Magnetic moments of LuCr3B4O12 (R32)

The starting structure is that of YFe3B4O12 (R32), with Fe replaced by Cr, and Y replaced by Lu. With the Lu_3 pseudopotential, Lu's bonds to O and F come out up to about 1% shorter than in all-electron runs with the same functional, and volumes up to 4% smaller.

Method
VASP relaxed the atoms and the lattice in PBE+U, with PBE PAW potentials (B, O, Cr_pv, Lu_3), a 520 eV cutoff, Gaussian smearing of 0.05 eV, U = 3.7 eV on Cr d and 4×4×4 k-points along the computed cell's own vectors. r2SCAN was run once at that geometry, with no U, from the same starting spins. Its potential for Cr has the 3p shell in the core. The spins are collinear and spin–orbit coupling is left out, so no moment has an orbital part. An atom's moment is the part within a sphere round it, so the atoms' moments needn't add up to the cell's. In a test, such moments on V to Ni lay typically 0.2 to 0.4 μB from measured ordered moments. In a test, a search of spin orders like the one below ended with antiparallel spins for three in four known antiferromagnets, and with parallel ones for seven in eight ferromagnets.

Computing times, on virtual CPUs of a shared Intel Xeon server
Method | k-points | Work | Runs | Total CPU time
PBE+U (VASP) | 4×4×4 | 1 cell of 20 atoms, relaxed | 3 | 25 min
r2SCAN (VASP) | 4×4×4 | 1 cell of 20 atoms, fixed geometry | 1 | 15 min
A total includes any relaxation, mostly from another method's geometry, and further runs for band edges, spin states, other properties or references, whose cells and meshes can differ.

The PBE+U formation energy is against the pure elements, each relaxed by the same method but with no U on Cr. It includes the fitted corrections of Wang et al. (2021) that the Materials Project uses: −0.687 eV for each O and −1.999 eV for each Cr. In a test on known compounds, such values lay typically 0.05 eV per atom from measured enthalpies, and over 0.18 in one case of ten. It doesn't show whether the crystal is stable against other compounds.

Structure
The crystal is trigonal (R32). Its 20-atom cell in JSON:
{"lattice_angstrom": [[4.771, 2.7545, 2.5282], [-4.771, 2.7545, 2.5282], [0.0, -5.509, 2.5282]], "species": ["B", "B", "B", "B", "O", "O", "O", "O", "O", "O", "O", "O", "O", "O", "O", "O", "Cr", "Cr", "Cr", "Lu"], "fractional": [[0.5532, 0.0, 0.4468], [0.0, 0.4468, 0.5532], [0.4468, 0.5532, 0.0], [0.0, 0.0, 0.0], [0.5316, 0.1388, 0.2972], [0.1388, 0.2972, 0.5316], [0.8612, 0.4684, 0.7028], [0.2972, 0.5316, 0.1388], [0.7028, 0.8612, 0.4684], [0.4684, 0.7028, 0.8612], [0.1446, 0.0, 0.8554], [0.0, 0.8554, 0.1446], [0.8554, 0.1446, 0.0], [0.4081, 0.0, 0.5919], [0.0, 0.5919, 0.4081], [0.5919, 0.4081, 0.0], [0.9474, 0.5, 0.0526], [0.5, 0.0526, 0.9474], [0.0526, 0.9474, 0.5], [0.5, 0.5, 0.5]]}

Spin moments in μB, in the same order of atoms:
PBE+U: 0.01 0.01 0.01 0.02 −0.01 −0.01 −0.01 −0.01 −0.01 −0.01 −0.02 −0.02 −0.02 −0.03 −0.03 −0.03 2.94 2.94 2.94 0.02
r2SCAN: 0.02 0.02 0.02 0.02 0.00 0.00 0.00 0.00 0.00 0.00 0.00 0.00 0.00 −0.02 −0.02 −0.02 2.89 2.89 2.89 0.02

Results
Net spin moment of the 20-atom cell: PBE+U gives 9.00 μB, r2SCAN gives 8.99 μB
Formation energy: PBE+U gives −2.838 eV/atom
Volume: PBE+U gives 9.97 Å³ per atom

In PBE+U the state given has parallel spins, and a gap at the computed k-points. Its spins started with sizes of 4 μB on Cr. The crystal was first relaxed from a start with parallel spins, and one other pattern of signs was then tried at that geometry. The first state is the one given. The other had antiparallel spins that don't cancel, with a net moment of 3.00 μB for this cell, and lay 2 meV per atom of Cr above it. So small a difference leaves the true order open. The relaxation kept the symmetry of the atoms and their starting spins. Any distortions of under 0.02 Å were then averaged out.